Magnetic moments of KCo4Ge2 (I4/mcm)

The starting structure is that of KAu4Sn2 (I-4c2), with Au replaced by Co, and Sn replaced by Ge.

VASP relaxed the atoms and the lattice in PBE, with PBE PAW potentials (K_sv, Co, Ge_d), a 520 eV cutoff, Gaussian smearing of 0.1 eV and 5×5×5 k-points along the computed cell's own vectors. The spins are collinear and spin–orbit coupling is left out, so no moment has an orbital part. An atom's moment is the part within a sphere round it, so the atoms' moments needn't add up to the cell's. In a test, such moments on V to Ni lay typically 0.2 to 0.4 μB from measured ordered moments. In a test, a search of spin orders like the one below ended with antiparallel spins for three in four known antiferromagnets, and with parallel ones for seven in eight ferromagnets.

Computing times, on virtual CPUs of a shared server
Method | k-points | Work | Runs | Total CPU time
PBE (VASP) | 5×5×5 | 1 cell of 14 atoms, relaxed | 5 | 4.6 h
A total includes any relaxation, mostly from another method's geometry, and further runs for band edges, spin states, other properties or references, whose cells and meshes can differ.

The PBE formation energy is against the pure elements, each relaxed by the same method, and has no fitted corrections. In a test on known compounds, such values lay typically 0.05 eV per atom from measured enthalpies, and over 0.18 in one case of ten.

The crystal is tetragonal (I4/mcm). Its 14-atom cell in POSCAR format:
KCo4Ge2
1.0
-3.8766 3.8766 3.5882
3.8766 -3.8766 3.5882
3.8766 3.8766 -3.5882
K Co Ge
2 8 4
Direct
0 0.5 0.5
0.5 0 0.5
0.5428 0.5428 0.2647
0.2781 0.2781 0.7353
0.7219 0.4572 0
0.4572 0.7219 0
0.7781 0.0428 0
0.9572 0.9572 0.7353
0.2219 0.2219 0.2647
0.0428 0.7781 0
0.5868 0.5868 0.6737
0.0868 0.4132 0
0.9132 0.9132 0.3263
0.4132 0.0868 0

Spin moments in μB, in the same order of atoms:
PBE: −0.01 −0.01 1.34 1.34 1.34 1.34 1.34 1.34 1.34 1.34 −0.04 −0.04 −0.04 −0.04

Net spin moment of the 14-atom cell: PBE gives 10.37 μB
Formation energy: PBE gives 0.077 eV/atom
Volume: PBE gives 15.41 Å³ per atom

In PBE the state given has parallel spins, and no gap or one of under 0.1 eV. Its spins started with sizes of 2.5 μB on Co. The crystal was first relaxed from a start with parallel spins, and two other patterns of signs were then tried at that geometry. The first state is the one given. The nearest other had antiparallel spins that cancel, and lay 8 meV per atom of Co above it. So small a difference leaves the true order open. The relaxation kept the symmetry of the atoms and their starting spins. Any distortions of under 0.02 Å were then averaged out. The crystal started in the space group I-4c2 and ended in I4/mcm.

As the formation energy is positive, the crystal is unstable against its elements in this method.